Monoclinic Sc4TiVCo6 from first principles

This crystal was derived from Sc2TiPd3 (Cmmm) by replacing 50% of the Ti by V in an ordered pattern, then replacing Pd by Co.

How was it computed?
r2SCAN: meta-GGA DFT (our DFT code), gave the structure
PBEsol: plane-wave DFT (our DFT code), relaxed for itself
PBEsol+SOC: plane-wave DFT (VASP), at the r2SCAN geometry

Computing times, on virtual CPUs of a shared AMD EPYC server
Method | k-points | One run
r2SCAN (our DFT code) | 6×6×5 | 1.7 min on 2 CPUs
PBEsol (our DFT code) | 6×6×5 | 2.1 min on 1 CPU
PBEsol+SOC (VASP) | 6×6×5 | not given
r2SCAN+rVV10 (our DFT code) | 6×6×5 | 76 s on 2 CPUs
PBEsol+DMFT (w2dynamics) | 8×8×6 | not given
One run is the wall time to compute the 12-atom cell from scratch, at fixed geometry with those k-points, plus any analysis of its bands, orbitals and charges, which differs between methods. DMFT's k-points and times are for primitive cells, which can have fewer atoms, and one run covers its bands and all the iterations of its loop.

r2SCAN tends to overstate a metal's moments. The density of states is a broadened average over interpolated bands, and can be 20% or more from the value at the Fermi level itself. Bulk Sc4TiVCo6 was computed with parallel spins. At its relaxed geometry under PBEsol, one antiparallel start ends within 15 meV per magnetic atom, so the true order is left open. That test may not hold for r2SCAN, which finds much larger moments. A review of the runs doubts the spin moment per atom from PBEsol+SOC (VASP), as the result may owe much to the strain of another method's geometry.

Where are the atoms?
The crystal is monoclinic, C2/m (No. 12), with a = 8.716 Å, b = 6.129 Å, c = 6.882 Å, β = 108.5°. Its sites are Sc 4i (0.167, 0, 0.667), 4i (1/3, 0, 1/3); V 2a (0, 0, 0); Ti 2b (0, 1/2, 0); Co 4e (1/4, 1/4, 0), 8j (0.076, 0.244, 0.305).

What does the calculation predict?
Property | Method and value
Formation energy (eV/atom) | PBEsol gives −0.312
Spin moment per atom (μB) | PBEsol gives 0.17, PBEsol+SOC gives 0.27
Volume per atom (Å³) | PBEsol gives 13.78
Bulk modulus (GPa) | PBEsol gives 139
Density of states within 0.4 eV of E_F (states/eV per atom) | PBEsol gives 0.87, PBEsol+SOC gives 0.84
Shear modulus (GPa) | PBEsol gives 43

The hybrid HSE06 in our DFT code has no result, as its electronic state failed the program's own checks. Dynamical mean-field theory (PBEsol+DMFT in w2dynamics; U = 7.3 eV and J = 0.88 eV on Co d; U = 3.7 eV and J = 0.57 eV on Ti d; U = 4.9 eV and J = 0.64 eV on V d) describes the paramagnet at 600 K. Such results depend on U and J. The paramagnet is a Fermi liquid. It has a mass enhancement of 1.7 and no large unscreened d moment.

What is known of its stability?
At 0 K, r2SCAN finds no imaginary vibration at the zone centre.